Relaxed structures: BaSrSTe

In BaSrSTe, every Ba atom was replaced by Ca, Pb or Ra. Each began in the structure of BaSrSTe, and the atoms and the lattice relaxed within its symmetry.

BaSrSTe (R3m), relaxed in PBEsol (our DFT code):
{"group": "R3m", "cell": {"a": 4.549, "c": 22.54}, "sites": [["Ba", "3a", 0, 0, 0.0002], ["S", "3a", 0, 0, 0.7458], ["Sr", "3a", 0, 0, 0.4846], ["Te", "3a", 0, 0, 0.2376]]}

BaSrSTe (R3m), relaxed in WC (GPAW):
{"group": "R3m", "cell": {"a": 4.559, "c": 22.583}, "sites": [["Ba", "3a", 0, 0, 0.0001], ["S", "3a", 0, 0, 0.7461], ["Sr", "3a", 0, 0, 0.4846], ["Te", "3a", 0, 0, 0.2374]]}

BaSrSTe (R3m), relaxed in MS1 (VASP):
{"group": "R3m", "cell": {"a": 4.64, "c": 22.976}, "sites": [["Ba", "3a", 0, 0, 0], ["S", "3a", 0, 0, 0.7456], ["Sr", "3a", 0, 0, 0.4848], ["Te", "3a", 0, 0, 0.2378]]}

BaSrSTe (R3m), relaxed in r2SCAN+rVV10 (our DFT code):
{"group": "R3m", "cell": {"a": 4.594, "c": 22.735}, "sites": [["Ba", "3a", 0, 0, 0.0001], ["S", "3a", 0, 0, 0.746], ["Sr", "3a", 0, 0, 0.4847], ["Te", "3a", 0, 0, 0.2374]]}

BaSrSTe (R3m), relaxed in LDA (SIESTA):
{"group": "R3m", "cell": {"a": 4.518, "c": 22.338}, "sites": [["Ba", "3a", 0, 0, 0.9998], ["S", "3a", 0, 0, 0.2539], ["Sr", "3a", 0, 0, 0.5154], ["Te", "3a", 0, 0, 0.7627]]}

CaSrSTe (R3m), relaxed in HSE06 (our DFT code):
{"group": "R3m", "cell": {"a": 4.369, "c": 21.641}, "sites": [["Ca", "3a", 0, 0, 0.9996], ["S", "3a", 0, 0, 0.7385], ["Sr", "3a", 0, 0, 0.4837], ["Te", "3a", 0, 0, 0.2465]]}

CaSrSTe (R3m), relaxed in PBEsol (our DFT code):
{"group": "R3m", "cell": {"a": 4.315, "c": 21.364}, "sites": [["Ca", "3a", 0, 0, 0.0001], ["S", "3a", 0, 0, 0.2617], ["Sr", "3a", 0, 0, 0.5166], ["Te", "3a", 0, 0, 0.7534]]}

CaSrSTe (R3m), relaxed in MS1 (VASP):
{"group": "R3m", "cell": {"a": 4.405, "c": 21.796}, "sites": [["Ca", "3a", 0, 0, 0.0003], ["S", "3a", 0, 0, 0.2616], ["Sr", "3a", 0, 0, 0.5163], ["Te", "3a", 0, 0, 0.7536]]}

CaSrSTe (R3m), relaxed in r2SCAN+rVV10 (our DFT code):
{"group": "R3m", "cell": {"a": 4.353, "c": 21.531}, "sites": [["Ca", "3a", 0, 0, 0.9997], ["S", "3a", 0, 0, 0.7383], ["Sr", "3a", 0, 0, 0.4836], ["Te", "3a", 0, 0, 0.2466]]}

PbSrSTe (R3m), relaxed in WC (GPAW):
{"group": "R3m", "cell": {"a": 4.406, "c": 21.717}, "sites": [["Pb", "3a", 0, 0, 0.0018], ["S", "3a", 0, 0, 0.2556], ["Sr", "3a", 0, 0, 0.5195], ["Te", "3a", 0, 0, 0.7549]]}

PbSrSTe (R3m), relaxed in MS1 (VASP):
{"group": "R3m", "cell": {"a": 4.479, "c": 22.081}, "sites": [["Pb", "3a", 0, 0, 0.0032], ["S", "3a", 0, 0, 0.2548], ["Sr", "3a", 0, 0, 0.5202], ["Te", "3a", 0, 0, 0.7536]]}

PbSrSTe (R3m), relaxed in r2SCAN+rVV10 (our DFT code):
{"group": "R3m", "cell": {"a": 4.442, "c": 21.871}, "sites": [["Pb", "3a", 0, 0, 0.9979], ["S", "3a", 0, 0, 0.7448], ["Sr", "3a", 0, 0, 0.4806], ["Te", "3a", 0, 0, 0.2449]]}

PbSrSTe (R3m), relaxed in LDA (SIESTA):
{"group": "R3m", "cell": {"a": 4.381, "c": 21.555}, "sites": [["Pb", "3a", 0, 0, 0.0015], ["S", "3a", 0, 0, 0.2553], ["Sr", "3a", 0, 0, 0.5192], ["Te", "3a", 0, 0, 0.7558]]}

RaSrSTe (R3m), relaxed in PBEsol (our DFT code):
{"group": "R3m", "cell": {"a": 4.614, "c": 22.946}, "sites": [["Ra", "3a", 0, 0, 0.0002], ["S", "3a", 0, 0, 0.7481], ["Sr", "3a", 0, 0, 0.4849], ["Te", "3a", 0, 0, 0.235]]}

RaSrSTe (R3m), relaxed in MS1 (VASP):
{"group": "R3m", "cell": {"a": 4.697, "c": 23.304}, "sites": [["Ra", "3a", 0, 0, 0], ["S", "3a", 0, 0, 0.2526], ["Sr", "3a", 0, 0, 0.5149], ["Te", "3a", 0, 0, 0.7642]]}

RaSrSTe (R3m), relaxed in r2SCAN+rVV10 (our DFT code):
{"group": "R3m", "cell": {"a": 4.658, "c": 23.135}, "sites": [["Ra", "3a", 0, 0, 0.0001], ["S", "3a", 0, 0, 0.7483], ["Sr", "3a", 0, 0, 0.485], ["Te", "3a", 0, 0, 0.2349]]}

RaSrSTe (R3m), held on the lattice of BaSrSTe, relaxed in HSE06 (our DFT code):
{"group": "R3m", "cell": {"a": 4.609, "c": 22.829}, "sites": [["Ra", "3a", 0, 0, 0.9998], ["S", "3a", 0, 0, 0.2518], ["Sr", "3a", 0, 0, 0.5152], ["Te", "3a", 0, 0, 0.765]]}

RaSrSTe (R3m), held on the lattice of BaSrSTe, relaxed in PBEsol (our DFT code):
{"group": "R3m", "cell": {"a": 4.549, "c": 22.541}, "sites": [["Ra", "3a", 0, 0, 0.0003], ["S", "3a", 0, 0, 0.7486], ["Sr", "3a", 0, 0, 0.4845], ["Te", "3a", 0, 0, 0.2348]]}

RaSrSTe (R3m), held on the lattice of BaSrSTe, relaxed in MS1 (VASP):
{"group": "R3m", "cell": {"a": 4.64, "c": 22.977}, "sites": [["Ra", "3a", 0, 0, 0.9999], ["S", "3a", 0, 0, 0.2523], ["Sr", "3a", 0, 0, 0.5152], ["Te", "3a", 0, 0, 0.7643]]}

RaSrSTe (R3m), held on the lattice of BaSrSTe, relaxed in r2SCAN+rVV10 (our DFT code):
{"group": "R3m", "cell": {"a": 4.594, "c": 22.734}, "sites": [["Ra", "3a", 0, 0, 0.9998], ["S", "3a", 0, 0, 0.2513], ["Sr", "3a", 0, 0, 0.5154], ["Te", "3a", 0, 0, 0.7653]]}
